Trigonal AgVF6 from first principles

The starting structure is a calculated one from the Alexandria database (agm002390018).

r2SCAN: meta-GGA DFT (VASP), gave the structure
HSE06: hybrid DFT (Quantum ESPRESSO), at the r2SCAN geometry
PBEsol: plane-wave DFT (VASP), relaxed for itself

Computing times, on virtual CPUs of a shared Intel Xeon server
Method | k-points | One run
r2SCAN (VASP) | 6×6×6 | not given
PBEsol (VASP) | 6×6×6 | not given
LAK (VASP) | 6×6×6 | not given
TM (VASP) | 6×6×6 | not given
HSE06 (Quantum ESPRESSO) | 3×3×3 | 5.4 min on 12 CPUs
HSE12 (VASP) | 3×3×3 | not given
RPA@r2SCAN (VASP) | n/a | not given
One run is the wall time to compute the 8-atom cell from scratch, at fixed geometry with those k-points, plus any analysis of its bands, orbitals and charges, which differs between methods. Semilocal runs correct the energies, forces and stresses of HSE12 (VASP) for a coarse k-mesh, and a single run's time leaves them out. The RPA's time for a cell covers about twenty starts of its program, on the primitive cell and several k-meshes, which count as one run.

The HSE06 k-mesh misses a band edge, which was reached by a step of 0.21 eV along the r2SCAN bands.

The crystal is trigonal (R-3). Its primitive cell in POSCAR format:
AgVF6
1.0
2.5517 1.4732 4.8516
-2.5517 1.4732 4.8516
0 -2.9464 4.8516
F V Ag
6 1 1
Direct
0.7035 0.1309 0.4507
0.2965 0.8691 0.5493
0.1309 0.4507 0.7035
0.8691 0.5493 0.2965
0.4507 0.7035 0.1309
0.5493 0.2965 0.8691
0.5 0.5 0.5
0 0 0

Band gap (eV): r2SCAN gives 1.12, HSE06 gives 2.17, PBEsol gives 1.03
Formation energy (eV/atom): r2SCAN gives −2.559, PBEsol gives −2.326
Volume per atom (Å³): r2SCAN gives 13.68, PBEsol gives 14.20
Bulk modulus (GPa): r2SCAN gives 20, PBEsol gives 13

In r2SCAN the gap is direct; the valence edge is mainly Ag d; the conduction edge is mainly V d. The hybrid HSE12 in the program VASP disagrees on the volume per atom, giving 16.68 Å³. LDA in the program Quantum ESPRESSO disagrees on the volume per atom, giving 12.51 Å³. PBEsol+DMFT in the program w2dynamics has no result, as it moved more charge than its fixed density allows.

A sample of this composition has been made, with a cell that fits P-4c2 (quoted by Mazej et al., 2007).

At 0 K, PBEsol finds no imaginary vibration at the zone centre. The RPA's numerical error is about 5 meV per atom in a crystal with a clear gap and 15 in one without, or at times three times that, so it doesn't resolve smaller differences. In RPA@r2SCAN (VASP), at the r2SCAN geometry, this crystal's formation energy from the elements is −2.249 eV/atom.